Y3LuSb2Te2 (Cm)

Y3LuSb2Te2 was modelled from Y2SbTe (R-3m) by replacing 25% of the Y by Lu in an ordered pattern.

How was it computed?
The geometry is from r2SCAN (500 eV cutoff) under symmetry constraints. Values from the hybrid HISS and PBEsol follow a separate relaxation.

Computing times, on virtual CPUs of a shared AMD EPYC server
Method | k-points | One run
r2SCAN | 9×9×5 | 2 min on 2 CPUs
PBEsol | 9×9×5 | 2.3 min on 1 CPU
r2SCAN+D3(BJ)-ATM | 9×9×5 | 86 s on 2 CPUs
HISS | 7×7×4 | 81 s on 8 CPUs
One run is the wall time to compute the 8-atom cell from scratch, at fixed geometry with those k-points, plus any analysis of its bands, orbitals and charges, which differs between methods.

HISS tends to make a metal's bands too wide and its moments too large, so a GGA is often nearer to measurement. HISS is a doubly range-separated hybrid on PBE, with exact exchange only at middle range. The density of states is a broadened average over interpolated bands, and can be 20% or more from the value at the Fermi level itself.

What does the calculation predict?
Property | Method and value
Formation energy (eV/atom) | r2SCAN gives −1.472, PBEsol gives −1.284
Volume per atom (Å³) | r2SCAN gives 29.22, HISS gives 28.98, PBEsol gives 28.02
Bulk modulus (GPa) | PBEsol gives 67
Density of states within 0.4 eV of E_F (states/eV per atom) | r2SCAN gives 0.40, HISS gives 0.34, PBEsol gives 0.40
Shear modulus (GPa) | PBEsol gives 36
Debye temperature from elasticity (K) | PBEsol gives 249

It has no band gap in r2SCAN, and the states at the Fermi level are mainly Y d. It has none in HISS either.

What is known of its stability?
At 0 K, r2SCAN finds no imaginary vibration at the zone centre.

Where are the atoms?
The crystal is monoclinic (Cm). Its primitive cell in POSCAR format:
Y3LuSb2Te2
1.0
-2.1768 3.7703 0
2.1743 -1.2582 -7.1257
-6.526 -3.7678 -0.0022
Lu Y Sb Te
1 3 2 2
Direct
0.6176 0.2352 0.8724
0.1194 0.2388 0.3733
0.3836 0.7671 0.1289
0.8793 0.7586 0.6254
0.0026 0.0052 0.9967
0.501 0.0021 0.5046
0.7493 0.4985 0.2438
0.2473 0.4945 0.755